Relaxed structures: ScInN2

One point defect at a time was put into strained ScInN2: N vacancy; Sc vacancy; H interstitial. The perfect cell has 28 atoms. Its lattice was held, and the atoms relaxed.

ScInN2 (R-3m), under -2% of biaxial strain in the (0001) plane ({111} on the underlying cubic axes), relaxed in PBEsol (VASP):
{"group": "R-3m", "cell": {"a": 3.187, "c": 15.749}, "sites": [["In", "3b", 0, 0, 0.5], ["N", "6c", 0, 0, 0.2542], ["Sc", "3a", 0, 0, 0]]}

A neutral N vacancy in ScInN2 (R-3m), under -2% of biaxial strain in the (0001) plane ({111} on the underlying cubic axes), 28-atom cell, relaxed in PBEsol (VASP):
{"group": "R3", "cell": {"a": 8.431, "c": 15.749}, "sites": [["In", "3a", 0, 0, 0.2155], ["In", "9b", 0.0502, 0.2391, 0.8814], ["In", "9b", 0.1489, 0.7123, 0.2119], ["N", "3a", 0, 0, 0.9677], ["N", "9b", 0.0476, 0.2378, 0.6368], ["N", "9b", 0.048, 0.2391, 0.1273], ["N", "9b", 0.142, 0.7119, 0.9695], ["N", "9b", 0.1429, 0.7163, 0.4609], ["Sc", "3a", 0, 0, 0.7167], ["Sc", "9b", 0.0498, 0.2501, 0.3778], ["Sc", "9b", 0.1404, 0.7114, 0.7143]]}

A neutral Sc vacancy in ScInN2 (R-3m), under -2% of biaxial strain in the (0001) plane ({111} on the underlying cubic axes), 28-atom cell, spin-polarized, relaxed in PBEsol (VASP):
{"group": "R-3", "cell": {"a": 8.431, "c": 15.749}, "sites": [["In", "3b", 0, 0, 0.5], ["In", "18f", 0.0501, 0.2333, 0.1609], ["N", "6c", 0, 0, 0.2537], ["N", "18f", 0.046, 0.2361, 0.4112], ["N", "18f", 0.0505, 0.2559, 0.9157], ["Sc", "18f", 0.0514, 0.2442, 0.6674]]}

A neutral H interstitial in ScInN2 (R-3m), under -2% of biaxial strain in the (0001) plane ({111} on the underlying cubic axes), 28-atom cell, relaxed in PBEsol (VASP):
29
Lattice="3.1868 -3.6798 5.2496 1.5934 4.5997 5.2496 -4.7802 -0.9199 5.2496" pbc="T T T"
N -0.087 0.048 4.01
H -2.383 0.534 4.267
Sc 1.567 -0.849 5.245
Sc 3.145 -3.664 5.3
Sc -0.059 1.857 5.272
Sc -1.566 -0.969 5.375
N -0.017 -1.812 6.544
N 3.188 -1.762 6.505
N -1.628 0.954 6.537
N 1.558 0.959 6.54
N -0.032 3.722 6.53
N -3.222 -1.793 6.554
In 1.658 -2.661 7.73
In -1.627 -2.699 7.917
In -0.021 0.047 7.922
In -3.202 0.057 7.917
In 3.156 0.068 7.931
In -1.592 2.785 7.898
In 1.559 2.804 7.914
N -0.071 -3.666 9.294
N -1.621 -0.869 9.284
N 1.534 -0.925 9.267
N -3.212 1.899 9.276
N -0.029 1.886 9.29
N 3.17 1.886 9.287
Sc -1.648 0.983 10.542
Sc 1.57 0.951 10.507
Sc -0.074 -1.684 10.628
N -0.015 0.073 11.823
